Computed properties of Cu3In2 (Fddd)

Cu3In2 was modelled from Au3In2 (P-3m1) by relaxing it anew from a structure of space group Fddd, then replacing Au by Cu.

The geometry is from r2SCAN (VASP, 500 eV cutoff) under symmetry constraints. Values from PBEsol (VASP) and the machine-learned potential SevenNet-l3i5 follow a separate relaxation.

Computing times, on virtual CPUs of a shared Intel Xeon server
Method | k-points | One run
r2SCAN (VASP) | 8×8×8 | 4 min on 16 CPUs
PBEsol (VASP) | 8×8×8 | 3 min on 4 CPUs
SevenNet-l3i5 | n/a | under 1 s on 1 CPU
One run is the wall time to compute the 10-atom cell from scratch, at fixed geometry with those k-points, plus any analysis of its bands, orbitals and charges, which differs between methods.

The cell's proportions changed by 32% as it relaxed. A machine-learned potential finds that this structure, once disturbed, distorts and gains at least 128 meV per atom. The density of states is a broadened average over interpolated bands, and can be 20% or more from the value at the Fermi level itself.

The crystal is orthorhombic (Fddd). Its primitive cell in POSCAR format:
Cu3In2
1.0
3.0256 0 0
-1.5128 -4.5995 0
-1.5128 0 -11.8415
In Cu
4 6
Direct
0.0576 0.5 0.1152
0.6924 0 0.3848
0.4424 0.5 0.8848
0.3076 0 0.6152
0.25 0.5 0.5
0.5 0 0
0.8448 0.5 0.6896
0.9052 0 0.8104
0.6552 0.5 0.3104
0.0948 0 0.1896

Method | Formation energy (eV/atom) | Volume per atom (Å³) | Density of states at E_F (states/eV per atom)
r2SCAN | 0.174 | 16.48 | 0.31
PBEsol | 0.173 | 16.12 | 0.32
SevenNet-l3i5 | 0.127 | 16.73 | n/a

It has no band gap in r2SCAN.

At 0 K, SevenNet-l3i5 finds it unstable, with imaginary vibration at the zone centre (down to 52i cm⁻¹). In r2SCAN it is unstable against its elements.